Relaxed structures: MgGe2I6

In MgGe2I6, every Ge atom was replaced by Sn or Pb. Each began in the structure of MgGe2I6, and the atoms and the lattice relaxed within its symmetry.

MgGe2I6 (C2/m), relaxed in rev-vdW-DF2 (VASP):
{"group": "C2/m", "cell": {"a": 18.385, "b": 4.209, "c": 8.468, "beta": 103.38}, "sites": [["Ge", "4i", 0.1671, 0.5, 0.3341], ["I", "4i", 0.0011, 0.5, 0.7578], ["I", "4i", 0.1641, 0, 0.0779], ["I", "4i", 0.1644, 0, 0.5873], ["Mg", "2a", 0, 0, 0]]}

MgSn2I6 (C2/m), relaxed in rev-vdW-DF2 (VASP):
{"group": "C2/m", "cell": {"a": 18.757, "b": 4.35, "c": 8.769, "beta": 101.28}, "sites": [["I", "4i", 0.003, 0.5, 0.7688], ["I", "4i", 0.1563, 0, 0.586], ["I", "4i", 0.1596, 0, 0.0582], ["Mg", "2a", 0, 0, 0], ["Sn", "4i", 0.1673, 0.5, 0.3274]]}

MgPb2I6 (C2/m), relaxed in r2SCAN+rVV10 (VASP):
{"group": "C2/m", "cell": {"a": 18.886, "b": 4.39, "c": 8.884, "beta": 100.83}, "sites": [["I", "4i", 0.0038, 0.5, 0.7739], ["I", "4i", 0.1567, 0, 0.5852], ["I", "4i", 0.1582, 0, 0.0566], ["Mg", "2a", 0, 0, 0], ["Pb", "4i", 0.1672, 0.5, 0.3254]]}

MgPb2I6 (C2/m), relaxed in rev-vdW-DF2 (VASP):
{"group": "C2/m", "cell": {"a": 18.849, "b": 4.389, "c": 8.867, "beta": 100.67}, "sites": [["I", "4i", 0.0044, 0.5, 0.7729], ["I", "4i", 0.1559, 0, 0.5873], ["I", "4i", 0.159, 0, 0.0555], ["Mg", "2a", 0, 0, 0], ["Pb", "4i", 0.1675, 0.5, 0.3259]]}

MgSn2I6 (C2/m), held on the lattice of MgGe2I6, relaxed in r2SCAN+rVV10 (VASP):
{"group": "C2/m", "cell": {"a": 18.411, "b": 4.2, "c": 8.479, "beta": 103.69}, "sites": [["I", "4i", 0.003, 0.5, 0.7626], ["I", "4i", 0.1537, 0, 0.5993], ["I", "4i", 0.1627, 0, 0.0608], ["Mg", "2a", 0, 0, 0], ["Sn", "4i", 0.1687, 0.5, 0.3351]]}

MgSn2I6 (C2/m), held on the lattice of MgGe2I6, relaxed in rev-vdW-DF2 (VASP):
{"group": "C2/m", "cell": {"a": 18.381, "b": 4.208, "c": 8.468, "beta": 103.37}, "sites": [["I", "4i", 0.0035, 0.5, 0.7616], ["I", "4i", 0.1528, 0, 0.5994], ["I", "4i", 0.1634, 0, 0.0579], ["Mg", "2a", 0, 0, 0], ["Sn", "4i", 0.1693, 0.5, 0.3339]]}
